Computed properties of Eu3GaO (Pm-3m)

The starting structure is that of Eu3InO (Pm-3m), with In replaced by Ga.

VASP relaxed the cell in PBE, with PBE PAW potentials (O, Ga_d, Eu), a 520 eV cutoff, Gaussian smearing of 0.1 eV. That geometry also served for r2SCAN+rVV10 (VASP). A copy was also relaxed with the machine-learned potential SevenNet-0.

Computing times, on virtual CPUs of a shared server
Method | k-points | One run
PBE (VASP) | 7×7×7 | 3.4 min on 2 CPUs
r2SCAN+rVV10 (VASP) | 7×7×7 | 11 min on 2 CPUs
SevenNet-0 | n/a | under 1 s on 1 CPU
One run is the wall time to compute the 5-atom cell from scratch, at fixed geometry with those k-points, plus any analysis of its bands, orbitals and charges, which differs between methods.

A machine-learned potential finds that this structure, once disturbed, distorts and gains at least 11 meV per atom. The density of states is a broadened average over interpolated bands, and can be 20% or more from the value at the Fermi level itself. The orbitals' densities at the program's own Fermi level add up to more than the PBE density of states. Two such values in three are over 10% too low, and some by half. PBE: Without U the 4f levels lie too near the Fermi level. r2SCAN+rVV10: Without U the 4f levels lie too near the Fermi level. Bulk Eu3GaO was computed with parallel spins. At its relaxed geometry under PBE, one antiparallel start ends about 25 meV per magnetic atom higher, and no other order was tried.

{"space_group": "Pm-3m (No. 221)", "abc_angstrom": [4.951, 4.951, 4.951], "angles": [90, 90, 90], "sites": [["O", "1b", 0.5, 0.5, 0.5], ["Ga", "1a", 0, 0, 0], ["Eu", "3c", 0, 0.5, 0.5]]}

Property | Method and value
Formation energy (eV/atom) | PBE gives −1.344, SevenNet-0 gives −1.373
Spin moment per atom (μB) | PBE gives 4.23, r2SCAN+rVV10 gives 4.23
Volume per atom (Å³) | PBE gives 24.27, SevenNet-0 gives 24.47
Bulk modulus (GPa) | PBE gives 50, SevenNet-0 gives 60
Density of states at E_F (states/eV per atom) | PBE gives 2.01, r2SCAN+rVV10 gives 1.63

It has no band gap in PBE, and the states at the Fermi level are mainly Eu f. Local-orbital PBE in the program PySCF disagrees on the density of states at E_F, giving 0.54 states/eV per atom.

At 0 K, SevenNet-0 finds no imaginary vibration in a supercell of 40 atoms.